Crystal record: CsC4N3 (P-1)

CsC4N3 was derived from KC4N3 (P-1) by replacing K by Cs.

Structure relaxed by r2SCAN in our DFT code. Also run on that structure: the hybrid HSE06 (Quantum ESPRESSO). Relaxed separately: PBEsol (our DFT code).

Computing times, on virtual CPUs of a shared AMD EPYC server
Method | k-points | One run
r2SCAN (our DFT code) | 6×3×3 | 84 s on 1 CPU
PBEsol (our DFT code) | 6×3×3 | 54 s on 1 CPU
SCAN (VASP) | 6×3×3 | not given
mTASK (VASP) | 6×3×3 | not given
HSE06 (Quantum ESPRESSO) | 4×2×2 | not given
One run is the wall time to compute the 16-atom cell from scratch, at fixed geometry with those k-points, plus any analysis of its bands, orbitals and charges, which differs between methods.

The formation energy's elemental references include diamond-cubic C.

The crystal is triclinic (P-1). Its primitive cell in extended XYZ format, in Å:
16
Lattice="0.7043 0.1218 4.4032 2.2265 -8.7937 -0.0261 10.0644 0.2378 0.57" pbc="T T T"
C 8.14 -0.232 2.017
C 4.855 -8.203 2.931
C 8.981 -2.51 1.994
C 4.014 -5.924 2.953
C 7.922 -1.609 2.134
C 5.073 -6.825 2.813
C 6.364 -6.35 2.553
C 6.631 -2.084 2.394
N 10.526 -7.877 1.897
N 2.469 -0.557 3.05
N 9.855 -3.271 1.88
N 3.141 -5.163 3.068
N 7.441 -5.968 2.337
N 5.554 -2.466 2.61
Cs 2.904 -2.806 0.781
Cs 10.091 -5.628 4.166

At 0 K, r2SCAN finds no imaginary vibration at the zone centre. In r2SCAN it is unstable against its elements.

Method | Band gap (eV) | Formation energy (eV/atom) | Volume per atom (Å³) | Mean static permittivity
r2SCAN | 4.09 | 0.031 | 24.27 | 3.5
HSE06 | 4.87 | n/a | n/a | n/a
PBEsol | 3.63 | 0.123 | 23.92 | 3.8

In r2SCAN the gap is indirect; the valence edge is mainly N p and C p; the conduction edge is mainly N p and C p. In GPAW, PBEsol gives a volume per atom of 23.41 Å³ (while in our DFT code it gives 23.92 Å³). The machine-learned potential PET-MAD-S 1.6 has no result, as it relaxes the crystal to another structure.